Relaxed structures: Ti2MnOs

Hydrostatic pressure was applied to Ti2MnOs. The atoms and the lattice relaxed at each pressure.

Ti2MnOs (Fm-3m), spin-polarized, relaxed in PBE:
{"group": "Fm-3m", "cell": {"a": 6.091}, "sites": [["Mn", "4b", 0, 0, 0.5], ["Os", "4a", 0, 0, 0], ["Ti", "8c", 0.25, 0.25, 0.25]]}

Ti2MnOs (Fm-3m), at 1.5 GPa, spin-polarized, relaxed in PBE:
{"group": "Fm-3m", "cell": {"a": 6.077}, "sites": [["Mn", "4b", 0, 0, 0.5], ["Os", "4a", 0, 0, 0], ["Ti", "8c", 0.25, 0.25, 0.25]]}

Ti2MnOs (Fm-3m), at 3 GPa, spin-polarized, relaxed in PBE:
{"group": "Fm-3m", "cell": {"a": 6.063}, "sites": [["Mn", "4b", 0, 0, 0.5], ["Os", "4a", 0, 0, 0], ["Ti", "8c", 0.25, 0.25, 0.25]]}

Ti2MnOs (Fm-3m), at 4.5 GPa, spin-polarized, relaxed in PBE:
{"group": "Fm-3m", "cell": {"a": 6.049}, "sites": [["Mn", "4b", 0, 0, 0.5], ["Os", "4a", 0, 0, 0], ["Ti", "8c", 0.25, 0.25, 0.25]]}

Ti2MnOs (Fm-3m), at 6 GPa, spin-polarized, relaxed in PBE:
{"group": "Fm-3m", "cell": {"a": 6.036}, "sites": [["Mn", "4b", 0, 0, 0.5], ["Os", "4a", 0, 0, 0], ["Ti", "8c", 0.25, 0.25, 0.25]]}
